Relaxed structures: Bi2SbTe

Films of Bi2SbTe were cut with (10-10) or (11-20) faces. Each has the bulk's composition, and bare surfaces. Indices refer to the conventional cell of the ordered crystal (R-3m). On the cubic axes of the simpler crystal in which Sb and Te aren't told apart, (10-10) is of the type {211} and (11-20) is of the type {110}. The in-plane lattice was held at the bulk's, and all atoms relaxed.

Bi2SbTe (R-3m), relaxed in LDA (CP2K) (doubtful: it relaxed to a cell whose proportions differ from the given one's by over 8%):
{"group": "R-3m", "cell": {"a": 4.428, "c": 22.224}, "sites": [["Bi", "6c", 0, 0, 0.2533], ["Sb", "3a", 0, 0, 0], ["Te", "3b", 0, 0, 0.5]]}

The (10-10) surface of Bi2SbTe (R-3m), 8.0 Å film, relaxed in PBEsol (our DFT code):
24
Lattice="20.783 0 0 0 4.6016 0 0 0 19.6418" pbc="T T F"
Te 18.108 2.301 6.226
Sb 7.229 2.301 6.581
Bi 1.485 2.301 6.825
Bi 19.651 0 7.423
Bi 11.851 2.301 7.358
Bi 8.816 0 7.641
Te 3.217 0 7.72
Sb 13.443 0 8.487
Bi 15.903 2.301 8.497
Bi 5.319 2.301 8.926
Sb 0.045 2.301 9.472
Te 17.51 0 9.804
Te 10.201 2.301 9.838
Sb 6.883 0 10.17
Bi 1.609 0 10.715
Bi 11.807 0 11.145
Sb 14.268 2.301 11.154
Te 3.711 2.301 11.922
Bi 18.895 2.301 12.001
Bi 8.059 2.301 12.219
Bi 15.86 0 12.284
Bi 5.443 0 12.817
Sb 20.481 0 13.06
Te 9.603 0 13.416

The (11-20) surface of Bi2SbTe (R-3m), 11.5 Å film, relaxed in LDA (CP2K):
20
Lattice="7.8325 0.2657 0 -2.7461 7.1608 0 0 0 22.2031" pbc="T T F"
Bi 0.859 1.307 6.54
Bi 4.227 6.12 6.54
Te 3.916 0.133 6.724
Sb -1.373 3.58 6.696
Bi 5.241 2.068 8.778
Te 2.543 3.713 8.828
Bi -0.154 5.358 8.778
Sb 0 0 9.017
Te 3.916 0.133 11.102
Bi 1.387 2.049 11.102
Sb -1.373 3.58 11.102
Bi 3.7 5.378 11.102
Sb 0 0 13.186
Bi 5.241 2.068 13.425
Te 2.543 3.713 13.375
Bi -0.154 5.358 13.425
Te 3.916 0.133 15.479
Sb -1.373 3.58 15.507
Bi 0.859 1.307 15.663
Bi 4.227 6.12 15.663
